Relaxed structures: Mg3ZnO4

In Mg3ZnO4, every Mg atom was replaced by Ca or Cd. Each began in the structure of Mg3ZnO4, and the atoms and the lattice relaxed within its symmetry.

Mg3ZnO4 (I4/mmm), relaxed in r2SCAN (our DFT code):
{"group": "I4/mmm", "cell": {"a": 4.219, "c": 8.455}, "sites": [["Mg", "2b", 0, 0, 0.5], ["Mg", "4d", 0, 0.5, 0.25], ["O", "4c", 0, 0.5, 0], ["O", "4e", 0, 0, 0.2542], ["Zn", "2a", 0, 0, 0]]}

Mg3ZnO4 (I4/mmm), relaxed in vdW-DF (SIESTA):
{"group": "I4/mmm", "cell": {"a": 4.326, "c": 8.655}, "sites": [["Mg", "2b", 0, 0, 0.5], ["Mg", "4d", 0, 0.5, 0.25], ["O", "4c", 0, 0.5, 0], ["O", "4e", 0, 0, 0.255], ["Zn", "2a", 0, 0, 0]]}

Ca3ZnO4 (I4/mmm), unstable to distortion according to a learned potential, relaxed in PBEsol (our DFT code):
{"group": "I4/mmm", "cell": {"a": 4.693, "c": 9.145}, "sites": [["Ca", "2b", 0, 0, 0.5], ["Ca", "4d", 0, 0.5, 0.25], ["O", "4c", 0, 0.5, 0], ["O", "4e", 0, 0, 0.2339], ["Zn", "2a", 0, 0, 0]]}

Ca3ZnO4 (I4/mmm), unstable to distortion according to a learned potential, relaxed in vdW-DF (SIESTA):
{"group": "I4/mmm", "cell": {"a": 4.816, "c": 9.407}, "sites": [["Ca", "2b", 0, 0, 0.5], ["Ca", "4d", 0, 0.5, 0.25], ["O", "4c", 0, 0.5, 0], ["O", "4e", 0, 0, 0.2365], ["Zn", "2a", 0, 0, 0]]}

Cd3ZnO4 (I4/mmm), unstable to distortion according to a learned potential, relaxed in r2SCAN (our DFT code):
{"group": "I4/mmm", "cell": {"a": 4.628, "c": 9.171}, "sites": [["Cd", "2b", 0, 0, 0.5], ["Cd", "4d", 0, 0.5, 0.25], ["O", "4c", 0, 0.5, 0], ["O", "4e", 0, 0, 0.225], ["Zn", "2a", 0, 0, 0]]}

Cd3ZnO4 (I4/mmm), unstable to distortion according to a learned potential, relaxed in PBEsol (our DFT code):
{"group": "I4/mmm", "cell": {"a": 4.612, "c": 9.157}, "sites": [["Cd", "2b", 0, 0, 0.5], ["Cd", "4d", 0, 0.5, 0.25], ["O", "4c", 0, 0.5, 0], ["O", "4e", 0, 0, 0.2247], ["Zn", "2a", 0, 0, 0]]}

Cd3ZnO4 (I4/mmm), unstable to distortion according to a learned potential, relaxed in vdW-DF (SIESTA):
{"group": "I4/mmm", "cell": {"a": 4.762, "c": 9.454}, "sites": [["Cd", "2b", 0, 0, 0.5], ["Cd", "4d", 0, 0.5, 0.25], ["O", "4c", 0, 0.5, 0], ["O", "4e", 0, 0, 0.2255], ["Zn", "2a", 0, 0, 0]]}
